Relaxed structures: MoCo3

A uniaxial stress strained MoCo3 along [1-100]. Positive strain is tensile. The atoms and the rest of the lattice relaxed, so that the only stress is the imposed one.

MoCo3 (P63/mmc), -1% uniaxial strain along [1-100], spin-polarized, relaxed in PBEsol:
{"group": "Cmcm", "cell": {"a": 5.056, "b": 8.642, "c": 4.038}, "sites": [["Co", "4c", 0, 0.1617, 0.25], ["Co", "8g", 0.2425, 0.0813, 0.75], ["Mo", "4c", 0, 0.3339, 0.75]]}

MoCo3 (P63/mmc), -2% uniaxial strain along [1-100], spin-polarized, relaxed in PBEsol:
{"group": "Cmcm", "cell": {"a": 5.075, "b": 8.554, "c": 4.046}, "sites": [["Co", "4c", 0, 0.1617, 0.25], ["Co", "8g", 0.2421, 0.0817, 0.75], ["Mo", "4c", 0, 0.3345, 0.75]]}

MoCo3 (P63/mmc), -3% uniaxial strain along [1-100], spin-polarized, relaxed in PBEsol:
{"group": "Cmcm", "cell": {"a": 5.095, "b": 8.467, "c": 4.054}, "sites": [["Co", "4c", 0, 0.1615, 0.25], ["Co", "8g", 0.2417, 0.0822, 0.75], ["Mo", "4c", 0, 0.3351, 0.75]]}

MoCo3 (P63/mmc), -3% uniaxial strain along [1-100], other dimensions held, spin-polarized, relaxed in PBEsol:
{"group": "Cmcm", "cell": {"a": 5.04, "b": 8.467, "c": 4.029}, "sites": [["Co", "4c", 0, 0.1616, 0.25], ["Co", "8g", 0.2419, 0.0819, 0.75], ["Mo", "4c", 0, 0.3346, 0.75]]}
